Relaxed structures: Co3NiB2

A uniaxial stress strained Co3NiB2 along [010]. Positive strain is tensile. Indices refer to the conventional cell of the ordered crystal (Fmm2). On the tetragonal axes of the simpler crystal in which Co and Ni aren't told apart, [010] is of the type <110>. The atoms and the rest of the lattice relaxed, so that the only stress is the imposed one.

Co3NiB2 (Fmm2), -0.75% uniaxial strain along [010], spin-polarized, relaxed in PBE (VASP):
{"group": "Fmm2", "cell": {"a": 4.21, "b": 7.007, "c": 7.042}, "sites": [["B", "8b", 0.25, 0.25, 0.2492], ["Co", "4a", 0, 0, 0.6696], ["Co", "8c", 0, 0.1664, 0.9987], ["Ni", "4a", 0, 0, 0.3345]]}

Co3NiB2 (Fmm2), +0.75% uniaxial strain along [010], spin-polarized, relaxed in PBE (VASP):
{"group": "Fmm2", "cell": {"a": 4.185, "b": 7.112, "c": 7.011}, "sites": [["B", "8b", 0.25, 0.25, 0.2509], ["Co", "4a", 0, 0, 0.3302], ["Co", "8c", 0, 0.1651, 0.0012], ["Ni", "4a", 0, 0, 0.6657]]}

Co3NiB2 (Fmm2), +1.5% uniaxial strain along [010], spin-polarized, relaxed in PBE (VASP):
{"group": "Fmm2", "cell": {"a": 4.173, "b": 7.165, "c": 6.997}, "sites": [["B", "8b", 0.25, 0.25, 0.2509], ["Co", "4a", 0, 0, 0.3301], ["Co", "8c", 0, 0.1646, 0.0011], ["Ni", "4a", 0, 0, 0.6658]]}

Co3NiB2 (Fmm2), +1.5% uniaxial strain along [010], other dimensions held, spin-polarized, relaxed in PBE (VASP):
{"group": "Fmm2", "cell": {"a": 4.197, "b": 7.165, "c": 7.026}, "sites": [["B", "8b", 0.25, 0.25, 0.2508], ["Co", "4a", 0, 0, 0.3298], ["Co", "8c", 0, 0.1651, 0.0013], ["Ni", "4a", 0, 0, 0.666]]}
